LaCuGeI (R-3m)

LaCuGeI was built from LaZnGeI (R-3m) by replacing Zn by Cu.

r2SCAN+D3(BJ): meta-GGA DFT (VASP), gave the structure
rev-vdW-DF2: plane-wave DFT (VASP), relaxed for itself

Computing times, on virtual CPUs of a shared AMD EPYC server
Method | k-points | One run
r2SCAN+D3(BJ) (VASP) | 9×9×9 | 7.5 min on 16 CPUs
rev-vdW-DF2 (VASP) | 9×9×9 | 3.3 min on 16 CPUs
HSE06+D3(BJ) (VASP) | 5×5×5 | 95 min on 16 CPUs
One run is the wall time to compute the 8-atom cell from scratch, at fixed geometry with those k-points, plus any analysis of its bands, orbitals and charges, which differs between methods.

A machine-learned potential finds that this structure, once disturbed, distorts and gains at least 87 meV per atom. The formation energy's elemental references include the I2 molecule. The density of states is a broadened average over interpolated bands, and can be 20% or more from the value at the Fermi level itself.

{"space_group": "R-3m (No. 166, hexagonal axes)", "abc_angstrom": [4.203, 4.203, 43.086], "angles": [90, 90, 120], "sites": [["Cu", "6c", 0, 0, 0.3129], ["Ge", "6c", 0, 0, 0.3675], ["I", "6c", 0, 0, 0.2068], ["La", "6c", 0, 0, 0.0758]]}

Method | Formation energy (eV/atom) | Volume per atom (Å³) | Density of states at E_F (states/eV per atom)
r2SCAN+D3(BJ) | −0.947 | 27.46 | 0.45
rev-vdW-DF2 | −0.879 | 27.61 | 0.52

It has no band gap in r2SCAN+D3(BJ), and the states at the Fermi level are mainly Ge p, Cu d and La d.